Computed properties of NaLiB2H8 (Amm2)

NaLiB2H8 was modelled from NaLiB2F8 (Amm2; itself made from NaBF4 by substitution) by replacing F by H.

Method
VASP relaxed the cell in PBEsol, with PBE PAW potentials (H, Li_sv, B, Na_pv), a 520 eV cutoff, Gaussian smearing of 0.02 eV. That geometry also served for the hybrid HSE06@PBE (GPAW). A copy was also relaxed with the machine-learned potential PET-MAD-S 1.6.

Computing times, on virtual CPUs of a shared server
Method | k-points | One run
PBEsol (VASP) | 5×7×7 | not given
HSE06@PBE (GPAW) | 3×4×4 | 52 s on 2 CPUs
PET-MAD-S 1.6 | n/a | 1 s on 1 CPU
One run is the wall time to compute the 12-atom cell from scratch, at fixed geometry with those k-points, plus any analysis of its bands, orbitals and charges, which differs between methods.

An atom moved by 0.9 Å as the cell relaxed, so its bonds may not be those that it was built with. A machine-learned potential finds that this structure, once disturbed, distorts and gains at least 11 meV per atom.

Structure
data_NaLiB2H8
_symmetry_space_group_name_H-M 'Amm2'
_symmetry_Int_Tables_number 38
_cell_length_a 6.144
_cell_length_b 5.948
_cell_length_c 5.617
_cell_angle_alpha 90
_cell_angle_beta 90
_cell_angle_gamma 90
loop_
_atom_site_label
_atom_site_fract_x
_atom_site_fract_y
_atom_site_fract_z
Li1 0 0 0.2536
B1 0.5 0 0.2034
B2 0 0 0.8032
H1 0.3365 0 0.3307
H2 0.158 0 0.6717
H3 0 0.3297 0.4301
H4 0.5 0.1664 0.0758
Na1 0.5 0 0.7232

Stability
At 0 K, PET-MAD-S 1.6 finds it unstable, with imaginary vibration at the zone centre (down to 138i cm⁻¹).

Properties
Property | Method and value
Band gap (eV) | PBEsol gives 6.35, HSE06@PBE gives 7.78
Formation energy (eV/atom) | PBEsol gives −0.300, PET-MAD-S 1.6 gives −0.309
Volume per atom (Å³) | PBEsol gives 8.55, PET-MAD-S 1.6 gives 8.80
Harmonic-mean electron mass (m_e) | PBEsol gives 1.006
Harmonic-mean hole mass (m_e) | PBEsol gives 1.30

In PBEsol the gap is indirect; the valence edge is mainly H s and B p.